Computed properties of CuCo3 (R-3m)

This crystal was derived from CuAl3 (R-3m; itself made from Al by substitution) by replacing Al by Co.

We optimised the atoms and lattice with plane-wave PBE in VASP, keeping the symmetry. For comparison we relaxed it with the machine-learned potential SevenNet-0.

Computing times, on virtual CPUs of a shared server
Method | k-points | One run
PBE (VASP) | 15×15×15 | 3.7 min on 2 CPUs
SevenNet-0 | n/a | under 1 s on 1 CPU
One run is the wall time to compute the 4-atom cell from scratch, at fixed geometry with those k-points, plus any analysis of its bands, orbitals and charges, which differs between methods.

The plasma energy is the unscreened one, from the bands' slopes on the Fermi surface, which was sampled on a fine grid of its own, and not on the k-mesh. It is not the plasmon's energy, which is shifted by transitions between bands. Among metals that have been measured, Drude fits to optical data mostly come within 10% of such values for simple and noble metals. They are up to about 40% lower for transition metals and their compounds, and lower still for strongly correlated ones. The mean over directions is a root mean square. Bulk CuCo3 was computed with parallel spins. At its relaxed geometry under PBE, the lower of two antiparallel starts ends within 15 meV per magnetic atom, so the true order is left open.

Property | PBE | SevenNet-0
Formation energy (eV/atom) | 0.067 | 0.066
Spin moment per atom (μB) | 1.21 | n/a
Volume per atom (Å³) | 11.14 | 11.14
Drude plasma energy (mean over directions), in eV | 6.20 | n/a

It has no band gap in PBE, and the states at the Fermi level are mainly Co d.

At 0 K, SevenNet-0 finds no imaginary vibration in a supercell of 64 atoms. In PBE it is unstable against its elements.

The crystal is trigonal (R-3m). Its primitive cell in extended XYZ format, in Å:
4
Lattice="1.2479 2.1614 0 -1.2479 2.1614 0 0 -1.4409 8.2602" pbc="T T T"
Co 0 0 0
Co 0 0 6.261
Co 0 2.882 2
Cu 0 1.441 4.13